Crystal record: TaV4W (C2/m)

TaV4W was derived from V5W (C2/m) by replacing 20% of the V by Ta in an ordered pattern.

Method
VASP relaxed the cell in r2SCAN, with PBE PAW potentials (V_sv, Ta_pv, W_sv), a 500 eV cutoff, Gaussian smearing of 0.1 eV. A copy was also relaxed with the machine-learned potential PET-OMat-S.

Computing times, on virtual CPUs of a shared AMD EPYC server
Method | k-points | One run
r2SCAN (VASP) | 12×12×6 | 3.9 min on 12 CPUs
PET-OMat-S | n/a | under 1 s on 1 CPU
One run is the wall time to compute the 6-atom cell from scratch, at fixed geometry with those k-points, plus any analysis of its bands, orbitals and charges, which differs between methods.

The density of states is a broadened average over interpolated bands, and can be 20% or more from the value at the Fermi level itself.

Properties
Formation energy (eV/atom): r2SCAN gives −0.007, PET-OMat-S gives 0.000
Volume per atom (Å³): r2SCAN gives 14.52, PET-OMat-S gives 14.69
Bulk modulus (GPa): PET-OMat-S gives 185
Density of states within 0.4 eV of E_F (states/eV per atom): r2SCAN gives 1.35

It has no band gap in r2SCAN, and the states at the Fermi level are mainly V d.

Stability
At 0 K, PET-OMat-S finds no imaginary vibration in a supercell of 48 atoms. Its r2SCAN energy of mixing from V5W and Ta5W in the C2/m structure is +21 meV/atom.

Structure
The crystal is monoclinic (C2/m). Its primitive cell in extended XYZ format, in Å:
6
Lattice="4.8546 -1.5351 -0.0232 4.8546 1.5351 -0.0232 -1.9436 0 5.8553" pbc="T T T"
Ta 0 0 0
V 2.85 0 0.982
V 4.916 0 4.827
V 1.92 0 3.834
V 5.845 0 1.975
W -0.972 0 2.928